Crystal record: InGaSeS (P21)

This crystal was modelled from InGaS2 (Pmn21; itself made from InS by substitution) by making a 2 + 2 superlattice of S and Se (100) planes (on the ordered crystal's own axes).

Structure relaxed by PBEsol in the program GPAW. Also run on that structure: the hybrid HSE06@PBE (GPAW). Relaxed separately: the machine-learned potential PET-OMAD-S.

Computing times, on virtual CPUs of a shared server
Method | k-points | One run
PBEsol (GPAW) | 5×3×2 | 3.9 min on 2 CPUs
r2SCAN (VASP) | 5×3×2 | not given
HSE06@PBE (GPAW) | 3×2×1 | 74 s on 4 CPUs
PET-OMAD-S | n/a | under 1 s on 1 CPU
One run is the wall time to compute the 16-atom cell from scratch, at fixed geometry with those k-points, plus any analysis of its bands, orbitals and charges, which differs between methods.

The HSE06@PBE k-mesh misses a band edge, which was reached by a step of 0.42 eV along the PBEsol bands. The formation energy's elemental references include the S8 molecule. A review of the runs doubts the band gap and harmonic-mean electron mass, as the k-points may have missed a band edge, or a crossing of bands.

data_InGaSeS
_symmetry_space_group_name_H-M 'P21'
_symmetry_Int_Tables_number 4
_cell_length_a 7.781
_cell_length_b 4.39
_cell_length_c 10.445
_cell_angle_alpha 90
_cell_angle_beta 90.01
_cell_angle_gamma 90
loop_
_atom_site_label
_atom_site_fract_x
_atom_site_fract_y
_atom_site_fract_z
Se1 0.1286 0.4961 0.8967
S1 0.3794 0.9838 0.1008
Se2 0.1274 0.5311 0.5987
S2 0.378 0.0435 0.4072
Ga1 0.1332 0.367 0.3751
Ga2 0.6177 0.3806 0.3776
In1 0.1328 0.6092 0.1447
In2 0.3815 0.0886 0.8606

Property | Method and value
Band gap (eV) | PBEsol gives 1.06, HSE06@PBE gives 1.83
Formation energy (eV/atom) | PBEsol gives −0.517, PET-OMAD-S gives −0.502
Volume per atom (Å³) | PBEsol gives 22.30, PET-OMAD-S gives 22.63
Bulk modulus (GPa) | PET-OMAD-S gives 30
Harmonic-mean electron mass (m_e) | PBEsol gives 0.263

In PBEsol the gap is indirect; the valence edge is mainly S p and Se p.

At 0 K, PET-OMAD-S finds no imaginary vibration in a supercell of 32 atoms.